Computed properties of Zr2MoSi2 (P4/mbm)

The starting structure is a calculated one from the Alexandria database (agm003019292).

How was it computed?
r2SCAN: meta-GGA DFT (VASP), gave the structure
PBEsol: plane-wave DFT (VASP), relaxed for itself
PET-OMAD-S: machine-learned potential, relaxed for itself
TPSS: meta-GGA DFT (VASP), at the r2SCAN geometry

Computing times, on virtual CPUs of a shared AMD EPYC server
Method | k-points | One run
r2SCAN (VASP) | 5×5×9 | not given
PBEsol (VASP) | 5×5×9 | not given
TPSS (VASP) | 5×5×9 | not given
PET-OMAD-S | n/a | under 1 s on 1 CPU
PBEsol+DMFT (w2dynamics) | 10×6×6 | 11 min on 8 CPUs
One run is the wall time to compute the 10-atom cell from scratch, at fixed geometry with those k-points, plus any analysis of its bands, orbitals and charges, which differs between methods. DMFT's k-points and times are for primitive cells, which can have fewer atoms, and one run covers its bands and all the iterations of its loop.

Optical values are for the mean permittivity over polarisations, from direct transitions, broadened by 0.1 eV or more, and lack excitons, local fields and phonons. They have a k-mesh of their own (8×8×12), which can leave them a few per cent off. Free electrons have Gaussian fillings of 0.2 eV here, and an assumed damping of 0.1 eV. In tests on known metals, the reflectance of orange or red light was typically 5 points off, but up to 30 in coloured ones such as copper and gold. In tests on known crystals, the index and extinction at 193 nm were typically 0.1 off, and at times 0.6. The density of states is a broadened average over interpolated bands, and can be 20% or more from the value at the Fermi level itself.

Where are the atoms?
{"space_group": "P4/mbm (No. 127)", "abc_angstrom": [6.714, 6.714, 3.799], "angles": [90, 90, 90], "sites": [["Si", "4h", 0.1273, 0.3727, 0.5], ["Zr", "4g", 0.3249, 0.1751, 0], ["Mo", "2b", 0, 0, 0.5]]}

What is known of its stability?
At 0 K, PBEsol finds no imaginary vibration at the zone centre.

What does the calculation predict?
Property | r2SCAN | PBEsol | PET-OMAD-S | TPSS
Formation energy (eV/atom) | −0.847 | −0.866 | −0.872 | n/a
Volume per atom (Å³) | 17.12 | 16.76 | 16.70 | n/a
Reflectance at 589 nm (%) | 52.6 | 54.6 | n/a | 54.1
Refractive index at 589 nm | 3.70 | 3.79 | n/a | 3.76
Extinction coefficient at 193 nm | 2.17 | 2.47 | n/a | 2.49
Bulk modulus (GPa) | n/a | 176 | 156 | n/a
Density of states at E_F (states/eV per atom) | 0.34 | 0.36 | n/a | 0.36
Shear modulus (GPa) | n/a | 115 | 95 | n/a
Debye temperature from elasticity (K) | n/a | 536 | 490 | n/a
Highest phonon at Γ (cm⁻¹) | n/a | 450 | 424 | n/a

It has no band gap in r2SCAN, and the states at the Fermi level are mainly Mo d and Zr d. Dynamical mean-field theory (PBEsol+DMFT in w2dynamics; U = 3.2 eV and J = 0.53 eV on Mo d) describes the paramagnet at 600 K. Such results depend on U and J. The paramagnet is a Fermi liquid. It has a mass enhancement of 1.1 and no large unscreened d moment.